Relaxed structures: Ni2GeSi

A uniaxial stress strained Ni2GeSi along [100]. Positive strain is tensile. Indices refer to the conventional cell of the ordered crystal (Pmn21). The atoms and the rest of the lattice relaxed, so that the only stress is the imposed one.

Ni2GeSi (Pmn21), -2% uniaxial strain along [100], relaxed in PBE (VASP):
{"group": "Pmn2_1", "cell": {"a": 3.324, "b": 5.391, "c": 5.778}, "sites": [["Ge", "2a", 0, 0.9369, 0.4202], ["Ni", "2a", 0, 0.2703, 0.6879], ["Ni", "2a", 0, 0.7424, 0.811], ["Si", "2a", 0, 0.4343, 0.0809]]}

Ni2GeSi (Pmn21), -1% uniaxial strain along [100], relaxed in PBE (VASP):
{"group": "Pmn2_1", "cell": {"a": 3.357, "b": 5.355, "c": 5.762}, "sites": [["Ge", "2a", 0, 0.936, 0.4185], ["Ni", "2a", 0, 0.2699, 0.688], ["Ni", "2a", 0, 0.7435, 0.8108], ["Si", "2a", 0, 0.4345, 0.0827]]}

Ni2GeSi (Pmn21), +1% uniaxial strain along [100], relaxed in PBE (VASP):
{"group": "Pmn2_1", "cell": {"a": 3.425, "b": 5.31, "c": 5.721}, "sites": [["Ge", "2a", 0, 0.9354, 0.4149], ["Ni", "2a", 0, 0.2698, 0.6883], ["Ni", "2a", 0, 0.7446, 0.8106], ["Si", "2a", 0, 0.4345, 0.0862]]}

Ni2GeSi (Pmn21), +2% uniaxial strain along [100], relaxed in PBE (VASP):
{"group": "Pmn2_1", "cell": {"a": 3.459, "b": 5.292, "c": 5.697}, "sites": [["Ge", "2a", 0, 0.9352, 0.413], ["Ni", "2a", 0, 0.2699, 0.6884], ["Ni", "2a", 0, 0.7451, 0.8106], ["Si", "2a", 0, 0.4345, 0.088]]}

Ni2GeSi (Pmn21), +2% uniaxial strain along [100], other dimensions held, relaxed in PBE (VASP):
{"group": "Pmn2_1", "cell": {"a": 3.459, "b": 5.33, "c": 5.742}, "sites": [["Ge", "2a", 0, 0.9362, 0.4142], ["Ni", "2a", 0, 0.2695, 0.6891], ["Ni", "2a", 0, 0.7439, 0.8098], ["Si", "2a", 0, 0.4354, 0.0869]]}
